TaCoNiAl (F-43m)

TaCoNiAl was derived from TaCo2Al (Fm-3m) by making a 1 + 1 superlattice of Co and Ni (111) planes.

We optimised the atoms and lattice with plane-wave r2SCAN in our DFT code, keeping the symmetry. For comparison we relaxed it with the hybrid HSE06 (our DFT code) and PBEsol (our DFT code).

Computing times, on virtual CPUs of a shared AMD EPYC server
Method | k-points | One run
r2SCAN (our DFT code) | 12×12×12 | 39 s on 1 CPU
r2SCAN (GPAW) | 12×12×12 | not given
PBEsol (our DFT code) | 12×12×12 | 23 s on 1 CPU
v2-sregTM (VASP) | 12×12×12 | not given
r2SCAN (our DFT code, second run) | 12×12×12 | 75 s on 1 CPU
HSE06 (our DFT code) | 11×11×11 | 43 s on 6 CPUs
RPA@PBEsol (VASP) | n/a | not given
PBEsol+DMFT (w2dynamics) | 10×10×10 | not given
One run is the wall time to compute the 4-atom cell from scratch, at fixed geometry with those k-points, plus any analysis of its bands, orbitals and charges, which differs between methods. The RPA's time for a cell covers about twenty starts of its program, on the primitive cell and several k-meshes, which count as one run. DMFT's k-points and times are for primitive cells, which can have fewer atoms, and one run covers its bands and all the iterations of its loop.

The properties listed below are for a state with no moment on Co or Ni. HSE06 tends to make a metal's bands too wide and its moments too large, so a GGA is often nearer to measurement. The density of states is a broadened average over interpolated bands, and can be 20% or more from the value at the Fermi level itself.

Property | Method and value
Formation energy (eV/atom) | r2SCAN gives −0.390, HSE06 gives −0.279, PBEsol gives −0.445
Volume per atom (Å³) | r2SCAN gives 12.92, HSE06 gives 12.84, PBEsol gives 12.82
Bulk modulus (GPa) | r2SCAN gives 219, PBEsol gives 218
Density of states within 0.4 eV of E_F (states/eV per atom) | r2SCAN gives 0.85, HSE06 gives 0.64, PBEsol gives 0.88
Shear modulus (GPa) | r2SCAN gives 52, PBEsol gives 51
Debye temperature from elasticity (K) | r2SCAN gives 320, PBEsol gives 317

It has no band gap in r2SCAN, and the states at the Fermi level are mainly Co d and Ni d. It has none in HSE06 either. The force field EAM disagrees on the shear modulus, giving 23 GPa. Dynamical mean-field theory (PBEsol+DMFT in w2dynamics; U = 7.3 eV and J = 0.88 eV on Co d; U = 8.5 eV and J = 0.93 eV on Ni d) describes the paramagnet at 600 K. Such results depend on U and J. The paramagnet is a Fermi liquid. It has a mass enhancement of 1.4 and no large unscreened d moment.

At 0 K, PBEsol finds no imaginary vibration at the zone centre, though HSE06 finds it unstable, with imaginary vibration at the zone centre (down to 30i cm⁻¹). The RPA's numerical error is about 5 meV per atom in a crystal with a clear gap and 15 in one without (40 in a magnetic metal), or at times three times that, so it doesn't resolve smaller differences. Its formation energies count from magnetic elements whose own energies can be 0.1 to 0.2 eV per atom off. In RPA@PBEsol (VASP), at the r2SCAN geometry and so with some strain energy, this crystal's formation energy from the elements is −0.356 eV/atom.

data_TaCoNiAl
_symmetry_space_group_name_H-M 'F-43m'
_symmetry_Int_Tables_number 216
_cell_length_a 5.912
_cell_length_b 5.912
_cell_length_c 5.912
_cell_angle_alpha 90
_cell_angle_beta 90
_cell_angle_gamma 90
loop_
_atom_site_label
_atom_site_fract_x
_atom_site_fract_y
_atom_site_fract_z
Al1 0 0 0.5
Ni1 0.25 0.25 0.75
Co1 0.25 0.25 0.25
Ta1 0 0 0